In2Ga2Al2SbAs5 (P1)

This crystal was derived from InGaAlP3 (Cc; itself made from InP by substitution) by replacing P by As, then replacing 16.7% of the As by Sb in an ordered pattern.

How was it computed?
HSE06: hybrid DFT (our DFT code), gave the structure
G0W0@HSE06: many-body GW (VASP), at the HSE06 geometry

Computing times, on virtual CPUs of a shared Intel Xeon server
Method | k-points | One run
HSE06 (our DFT code) | 2×2×2 | 2.9 min on 1 CPU
r2SCAN (our DFT code) | 4×4×4 | 3.2 min on 2 CPUs
TASK (GPAW) | 4×4×4 | not given
SCAN0 (VASP) | 2×2×2 | not given
G0W0@HSE06 (VASP) | 2×2×2 | not given
evGW@r2SCAN (VASP) | 2×2×2 | not given
One run is the wall time to compute the 12-atom cell from scratch, at fixed geometry with those k-points, plus any analysis of its bands, orbitals and charges, which differs between methods. Semilocal runs correct the energies, forces and stresses of HSE06 (our DFT code) for a coarse k-mesh, and a single run's time leaves them out.

The G0W0@HSE06 gap is rough, as its basis and k-mesh aren't fully converged. Spin-orbit coupling is left out of the properties listed below, though the crystal holds Sb. The HSE06 k-mesh is coarse, which can put its gap about 0.05 eV off.

Where are the atoms?
The crystal is triclinic (P1). Its primitive cell in POSCAR format:
In2Ga2Al2SbAs5
1.0
3.5976 -6.2475 0.0077
3.6207 6.2608 -0.0005
-2.3992 -0.0089 6.8041
Al Sb As Ga In
2 1 5 2 2
Direct
0.67 0.817 0.5056
0.8327 0.6658 0.0005
0.6405 0.1214 0.3706
0.1221 0.6412 0.8695
0.2931 0.4794 0.3877
0.7798 0.9382 0.8686
0.941 0.7751 0.3665
0.4761 0.2954 0.8874
0.4988 0.9927 0.9844
0.0115 0.52 0.5054
0.164 0.3366 0.0006
0.3207 0.1672 0.5032

What is known of its stability?
At 0 K, HSE06 finds no imaginary vibration at the zone centre. Its HSE06 energy of mixing from InGaAlAs3 and InGaAlSb3 in the Cc structure is +8 meV/atom.

What does the calculation predict?
Property | Method and value
Band gap (eV) | HSE06 gives 1.20, G0W0@HSE06 gives 1.39
Formation energy (eV/atom) | HSE06 gives −0.431
Volume per atom (Å³) | HSE06 gives 25.61

In HSE06 the gap is direct. evGW@r2SCAN tends to overestimate gaps. The self-consistent evGW@r2SCAN in the program VASP gives a band gap of 1.33 eV. PBEsol in our DFT code disagrees on the band gap, giving 0.37 eV. Local-orbital LDA in the program CP2K disagrees on the band gap, giving 0.42 eV.